Relaxed structures: Hf2V2SiGe

The Si and Ge atoms of Hf2V2SiGe were arranged in different patterns on the sites that they share. All patterns used one cell of 12 atoms with 4 of these sites, and the atoms and the lattice relaxed.

Hf2V2SiGe (Cmcm), relaxed in PBEsol (Quantum ESPRESSO):
{"group": "Cmcm", "cell": {"a": 5.175, "b": 14.185, "c": 5.175}, "sites": [["Ge", "4c", 0, 0.1216, 0.25], ["Hf", "4c", 0, 0.0742, 0.75], ["Hf", "4c", 0, 0.4284, 0.75], ["Si", "4c", 0, 0.3763, 0.25], ["V", "8d", 0.25, 0.25, 0]]}

Hf2V2SiGe (Cmmm), relaxed in PBEsol (Quantum ESPRESSO):
{"group": "Cmmm", "cell": {"a": 5.176, "b": 14.188, "c": 5.174}, "sites": [["Ge", "4i", 0, 0.3734, 0], ["Hf", "4i", 0, 0.1763, 0], ["Hf", "4j", 0, 0.3219, 0.5], ["Si", "4j", 0, 0.128, 0.5], ["V", "8o", 0.2447, 0, 0.2552]]}

Hf2V2SiGe (Fmm2), relaxed in r2SCAN (VASP):
{"group": "Fmm2", "cell": {"a": 5.205, "b": 5.206, "c": 14.273}, "sites": [["Ge", "4a", 0, 0, 0.6279], ["Hf", "4a", 0, 0, 0.1787], ["Hf", "4a", 0, 0, 0.8245], ["Si", "4a", 0, 0, 0.3729], ["V", "8b", 0.25, 0.25, 0.498]]}

Hf2V2SiGe (started in Fmm2), relaxed in PBEsol (Quantum ESPRESSO):
{"group": "I4mm", "cell": {"a": 3.659, "c": 14.19}, "sites": [["Ge", "2a", 0, 0, 0.3724], ["Hf", "2a", 0, 0, 0.1756], ["Hf", "2a", 0, 0, 0.8213], ["Si", "2a", 0, 0, 0.6269], ["V", "4b", 0, 0.5, 0.0019]]}
